Relaxed structures: NiSi2

A uniaxial stress strained NiSi2 along [110]. Positive strain is tensile. The atoms and the rest of the lattice relaxed, so that the only stress is the imposed one.

NiSi2 (Fm-3m), -1% uniaxial strain along [110], relaxed in PBEsol (VASP):
{"group": "Immm", "cell": {"a": 3.773, "b": 3.808, "c": 5.432}, "sites": [["Ni", "2a", 0, 0, 0], ["Si", "4j", 0, 0.5, 0.2488]]}

NiSi2 (Fm-3m), -2% uniaxial strain along [110], relaxed in PBEsol (VASP):
{"group": "Immm", "cell": {"a": 3.735, "b": 3.808, "c": 5.469}, "sites": [["Ni", "2a", 0, 0, 0], ["Si", "4j", 0, 0.5, 0.2474]]}

NiSi2 (Fm-3m), -3% uniaxial strain along [110], relaxed in PBEsol (VASP):
{"group": "Immm", "cell": {"a": 3.697, "b": 3.809, "c": 5.509}, "sites": [["Ni", "2a", 0, 0, 0], ["Si", "4j", 0, 0.5, 0.2459]]}

NiSi2 (Fm-3m), -3% uniaxial strain along [110], other dimensions held, relaxed in PBEsol (VASP):
{"group": "Immm", "cell": {"a": 3.697, "b": 3.811, "c": 5.389}, "sites": [["Ni", "2a", 0, 0, 0], ["Si", "4j", 0, 0.5, 0.2461]]}
